Relaxed structures: PbGe2Cl6

A uniaxial stress strained PbGe2Cl6 along [100]. Positive strain is tensile. Indices refer to the conventional cell of the ordered crystal (C2/m). The atoms and the rest of the lattice relaxed, so that the only stress is the imposed one.

PbGe2Cl6 (C2/m), unstable to distortion according to a learned potential, relaxed in r2SCAN+rVV10 (VASP):
{"group": "C2/m", "cell": {"a": 12.964, "b": 7.757, "c": 5.89, "beta": 108.87}, "sites": [["Cl", "4i", 0.15, 0, 0.7346], ["Cl", "8j", 0.1237, 0.288, 0.2668], ["Ge", "4i", 0.1633, 0.5, 0.0261], ["Pb", "2a", 0, 0, 0]]}

PbGe2Cl6 (C2/m), unstable to distortion according to a learned potential, relaxed in rev-vdW-DF2 (Quantum ESPRESSO):
{"group": "C2/m", "cell": {"a": 13.053, "b": 7.727, "c": 6.059, "beta": 108.19}, "sites": [["Cl", "4i", 0.1512, 0, 0.7421], ["Cl", "8j", 0.1225, 0.2846, 0.2691], ["Ge", "4i", 0.1626, 0.5, 0.0331], ["Pb", "2a", 0, 0, 0]]}

PbGe2Cl6 (C2/m), -1% uniaxial strain along [100], relaxed in r2SCAN+rVV10 (VASP):
{"group": "C2/m", "cell": {"a": 12.841, "b": 7.769, "c": 5.919, "beta": 108.59}, "sites": [["Cl", "4i", 0.1502, 0, 0.7333], ["Cl", "8j", 0.1221, 0.2881, 0.2683], ["Ge", "4i", 0.1622, 0.5, 0.029], ["Pb", "2a", 0, 0, 0]]}

PbGe2Cl6 (C2/m), -1% uniaxial strain along [100], relaxed in rev-vdW-DF2 (Quantum ESPRESSO):
{"group": "C2/m", "cell": {"a": 12.932, "b": 7.746, "c": 6.079, "beta": 107.91}, "sites": [["Cl", "4i", 0.1512, 0, 0.74], ["Cl", "8j", 0.1209, 0.2849, 0.2698], ["Ge", "4i", 0.1619, 0.5, 0.0351], ["Pb", "2a", 0, 0, 0]]}

PbGe2Cl6 (C2/m), -2% uniaxial strain along [100], relaxed in r2SCAN+rVV10 (VASP):
{"group": "C2/m", "cell": {"a": 12.711, "b": 7.78, "c": 5.961, "beta": 108.34}, "sites": [["Cl", "4i", 0.1492, 0, 0.7295], ["Cl", "8j", 0.1211, 0.2881, 0.2685], ["Ge", "4i", 0.1626, 0.5, 0.0323], ["Pb", "2a", 0, 0, 0]]}

PbGe2Cl6 (C2/m), -2% uniaxial strain along [100], relaxed in rev-vdW-DF2 (Quantum ESPRESSO):
{"group": "C2/m", "cell": {"a": 12.802, "b": 7.762, "c": 6.109, "beta": 107.6}, "sites": [["Cl", "4i", 0.1507, 0, 0.7368], ["Cl", "8j", 0.1196, 0.285, 0.2701], ["Ge", "4i", 0.1617, 0.5, 0.0377], ["Pb", "2a", 0, 0, 0]]}

PbGe2Cl6 (C2/m), -3% uniaxial strain along [100], relaxed in r2SCAN+rVV10 (VASP):
{"group": "C2/m", "cell": {"a": 12.582, "b": 7.789, "c": 6.01, "beta": 108.02}, "sites": [["Cl", "4i", 0.1482, 0, 0.7259], ["Cl", "8j", 0.1201, 0.2879, 0.2684], ["Ge", "4i", 0.1631, 0.5, 0.0358], ["Pb", "2a", 0, 0, 0]]}

PbGe2Cl6 (C2/m), -3% uniaxial strain along [100], relaxed in rev-vdW-DF2 (Quantum ESPRESSO):
{"group": "C2/m", "cell": {"a": 12.671, "b": 7.773, "c": 6.154, "beta": 107.36}, "sites": [["Cl", "4i", 0.1495, 0, 0.7328], ["Cl", "8j", 0.1186, 0.2849, 0.2697], ["Ge", "4i", 0.1622, 0.5, 0.0407], ["Pb", "2a", 0, 0, 0]]}

PbGe2Cl6 (C2/m), -3% uniaxial strain along [100], other dimensions held, relaxed in r2SCAN+rVV10 (VASP):
{"group": "C2/m", "cell": {"a": 12.582, "b": 7.76, "c": 5.861, "beta": 108.4}, "sites": [["Cl", "4i", 0.1497, 0, 0.7267], ["Cl", "8j", 0.1195, 0.2894, 0.273], ["Ge", "4i", 0.1604, 0.5, 0.0298], ["Pb", "2a", 0, 0, 0]]}

PbGe2Cl6 (C2/m), -3% uniaxial strain along [100], other dimensions held, relaxed in rev-vdW-DF2 (Quantum ESPRESSO):
{"group": "C2/m", "cell": {"a": 12.671, "b": 7.736, "c": 6.029, "beta": 107.75}, "sites": [["Cl", "4i", 0.1511, 0, 0.7343], ["Cl", "8j", 0.118, 0.2863, 0.2747], ["Ge", "4i", 0.1595, 0.5, 0.036], ["Pb", "2a", 0, 0, 0]]}
